Computed properties of Ag2VCl5Br (I4mm)

This crystal was modelled from Tl2VCl5Br (I4mm) by replacing Tl by Ag.

We optimised the atoms and lattice with plane-wave r2SCAN in VASP, keeping the symmetry. For comparison we relaxed it with PBEsol (GPAW) and the machine-learned potential PET-OMat-S.

Computing times, on virtual CPUs of a shared AMD EPYC server
Method | k-points | One run
r2SCAN (VASP) | 6×6×6 | not given
r2SCAN (GPAW) | 6×6×6 | 7.1 min on 8 CPUs
PBEsol (GPAW) | 6×6×6 | 3 min on 8 CPUs
HSE06 (VASP) | 3×3×3 | not given
PET-OMat-S | n/a | under 1 s on 1 CPU
PBEsol+DMFT (w2dynamics) | 6×6×6 | not given
One run is the wall time to compute the 9-atom cell from scratch, at fixed geometry with those k-points, plus any analysis of its bands, orbitals and charges, which differs between methods. DMFT's k-points and times are for primitive cells, which can have fewer atoms, and one run covers its bands and all the iterations of its loop.

An atom moved by 2.0 Å as the cell relaxed, so its bonds may not be those that it was built with. A machine-learned potential finds that this structure, once disturbed, distorts and gains at least 11 meV per atom. r2SCAN often misses the gap of magnetic compounds like this one. The formation energy's elemental references include the Br2 molecule. The density of states is a broadened average over interpolated bands, and can be 20% or more from the value at the Fermi level itself. The spins were started parallel, and another order may lie lower. A review of the runs doubts the density of states from r2SCAN (VASP), as the average over energy may be far from the value at the Fermi level itself, and can even change the other way.

data_Ag2VCl5Br
_symmetry_space_group_name_H-M 'I4mm'
_symmetry_Int_Tables_number 107
_cell_length_a 7.283
_cell_length_b 7.283
_cell_length_c 9.956
_cell_angle_alpha 90
_cell_angle_beta 90
_cell_angle_gamma 90
loop_
_atom_site_label
_atom_site_fract_x
_atom_site_fract_y
_atom_site_fract_z
Cl1 0 0 0.0827
Cl2 0.2342 0.2342 0.306
V1 0 0 0.3057
Br1 0 0 0.5449
Ag1 0 0.5 0.3041

At 0 K, PET-OMat-S finds it unstable, with imaginary vibration at the zone centre (down to 84i cm⁻¹).

Formation energy (eV/atom): r2SCAN gives −0.927, PBEsol gives −0.738, PET-OMat-S gives −0.900
Spin moment per atom (μB): r2SCAN gives 0.14, PBEsol gives 0.15
Volume per atom (Å³): r2SCAN gives 29.34, PBEsol gives 28.80, PET-OMat-S gives 33.17
Density of states at E_F (states/eV per atom): r2SCAN gives 0.59, PBEsol gives 0.57

It has no band gap in r2SCAN, and the states at the Fermi level are mainly V d. Dynamical mean-field theory (PBEsol+DMFT in w2dynamics; U = 5.8 eV and J = 0.64 eV on V d; a static U of 3 eV on Br p and 4 eV on Cl p) describes the paramagnet at 600 K. Such results depend on U and J, and some true Mott insulators stay metals. The paramagnet is a bad metal, in which d electrons of V scatter too strongly to form quasiparticles, so it has no mass enhancement. It has unscreened d moments of up to 2.1 μB.